Relaxed structures: TiTaMo2

In TiTaMo2, one Ti atom in 8 was replaced by Mg or Hf. All runs used one cell of 32 atoms, in which the atoms and the lattice relaxed.

Mg substituting for Ti in TiTaMo2 (Fm-3m), 1 in 8, relaxed in PBEsol (VASP):
{"group": "Fm-3m", "cell": {"a": 12.674}, "sites": [["Mg", "4b", 0, 0, 0.5], ["Mo", "32f", 0.1254, 0.1254, 0.1254], ["Mo", "32f", 0.1261, 0.1261, 0.3739], ["Ta", "8c", 0.25, 0.25, 0.25], ["Ta", "24e", 0, 0, 0.2507], ["Ti", "4a", 0, 0, 0], ["Ti", "24d", 0, 0.25, 0.25]]}

Hf substituting for Ti in TiTaMo2 (Fm-3m), 1 in 8, relaxed in PBEsol (VASP):
{"group": "Fm-3m", "cell": {"a": 12.697}, "sites": [["Hf", "4b", 0, 0, 0.5], ["Mo", "32f", 0.1247, 0.1247, 0.1247], ["Mo", "32f", 0.1265, 0.1265, 0.3735], ["Ta", "8c", 0.25, 0.25, 0.25], ["Ta", "24e", 0, 0, 0.2489], ["Ti", "4a", 0, 0, 0], ["Ti", "24d", 0, 0.25, 0.25]]}
